Relaxed structures: ScNbO4

In ScNbO4, every Sc atom was replaced by Al or La. Each began in the structure of ScNbO4, and the atoms and the lattice relaxed within its symmetry.

AlNbO4 (P-4m2), held on the lattice of ScNbO4, relaxed in PBE (Quantum ESPRESSO):
{"group": "P-4m2", "cell": {"a": 3.512, "c": 5.256}, "sites": [["Al", "1a", 0, 0, 0], ["Nb", "1c", 0.5, 0.5, 0.5], ["O", "2g", 0, 0.5, 0.1621], ["O", "2g", 0, 0.5, 0.6555]]}
